Relaxed structures: Ga3PAs2

In Ga3PAs2, every Ga atom was replaced by Al or In. Each began in the structure of Ga3PAs2, and the atoms and the lattice relaxed within its symmetry.

Al3PAs2 (P63mc), held on the lattice of Ga3PAs2, relaxed in PBEsol (Quantum ESPRESSO):
{"group": "P6_3mc", "cell": {"a": 3.937, "c": 19.478}, "sites": [["Al", "2b", "1/3", "2/3", 0.3368], ["Al", "2b", "1/3", "2/3", 0.6667], ["Al", "2b", "1/3", "2/3", 0.9966], ["As", "2b", "1/3", "2/3", 0.1228], ["As", "2b", "1/3", "2/3", 0.7927], ["P", "2b", "1/3", "2/3", 0.4585]]}
